PdIr3SiGe3 (Pm)

PdIr3SiGe3 was modelled from PdNi3SiGe3 (Pm; itself made from NiGe by substitution) by replacing Ni by Ir.

Method
The geometry is from PBEsol (VASP, 500 eV cutoff) under symmetry constraints. Values from the machine-learned potential MACE-MPA-0 follow a separate relaxation.

Computing times, on virtual CPUs of a shared server
Method | k-points | One run
PBEsol (VASP) | 8×12×7 | 3 min on 4 CPUs
MACE-MPA-0 | n/a | under 1 s on 1 CPU
One run is the wall time to compute the 8-atom cell from scratch, at fixed geometry with those k-points, plus any analysis of its bands, orbitals and charges, which differs between methods.

The density of states is a broadened average over interpolated bands, and can be 20% or more from the value at the Fermi level itself.

Properties
Formation energy (eV/atom): PBEsol gives −0.491, MACE-MPA-0 gives −0.451
Volume per atom (Å³): PBEsol gives 15.20, MACE-MPA-0 gives 15.70
Bulk modulus (GPa): MACE-MPA-0 gives 164
Density of states at E_F (states/eV per atom): PBEsol gives 0.29

It has no band gap in PBEsol.

Stability
At 0 K, MACE-MPA-0 finds no imaginary vibration in a supercell of 64 atoms.

Structure
The crystal is monoclinic (Pm). Its primitive cell in extended XYZ format, in Å:
8
Lattice="5.5532 0 -0.0087 0 3.5069 0 -0.0092 0 6.2445" pbc="T T T"
Si 1.677 1.753 5.713
Ir 2.765 0 4.456
Ir 0.035 0 5.002
Ir 0.013 1.753 1.197
Ge 3.852 0 0.467
Ge 1 0 2.654
Ge 4.528 1.753 3.591
Pd 2.751 1.753 1.874